Relaxed structures: Hf2CoIn

In Hf2CoIn, the spins of the Co atoms were started parallel, alternating in sign from one plane of Co to the next, or absent. Indices refer to the conventional cell of the ordered crystal (P4/mmm). The atoms, the lattice and the sizes of the moments relaxed in each state.

Hf2CoIn (P4/mmm), spins ferromagnetic, relaxed in PBEsol:
{"group": "P4/mmm", "cell": {"a": 3.015, "c": 7.945}, "sites": [["Co", "1c", 0.5, 0.5, 0], ["Hf", "2g", 0, 0, 0.2065], ["In", "1d", 0.5, 0.5, 0.5]]}

Hf2CoIn (P4/mmm), spins alternating (001) planes, relaxed in PBEsol:
{"group": "P4/mmm", "cell": {"a": 3.019, "c": 7.924}, "sites": [["Co", "1c", 0.5, 0.5, 0], ["Hf", "2g", 0, 0, 0.2065], ["In", "1d", 0.5, 0.5, 0.5]]}

Hf2CoIn (started in P4/mmm), spins alternating (100) planes, relaxed in PBEsol:
{"group": "Pmmm", "cell": {"a": 3.02, "b": 3.046, "c": 7.859}, "sites": [["Co", "1f", 0.5, 0.5, 0], ["Hf", "2q", 0, 0, 0.2056], ["In", "1h", 0.5, 0.5, 0.5]]}

Hf2CoIn (P4/mmm), spins alternating (110) planes, relaxed in PBEsol:
{"group": "P4/mmm", "cell": {"a": 3.019, "c": 7.928}, "sites": [["Co", "1c", 0.5, 0.5, 0], ["Hf", "2g", 0, 0, 0.2048], ["In", "1d", 0.5, 0.5, 0.5]]}

Hf2CoIn (P4/mmm), no spin, relaxed in PBEsol:
{"group": "P4/mmm", "cell": {"a": 3.039, "c": 7.819}, "sites": [["Co", "1c", 0.5, 0.5, 0], ["Hf", "2g", 0, 0, 0.2044], ["In", "1d", 0.5, 0.5, 0.5]]}
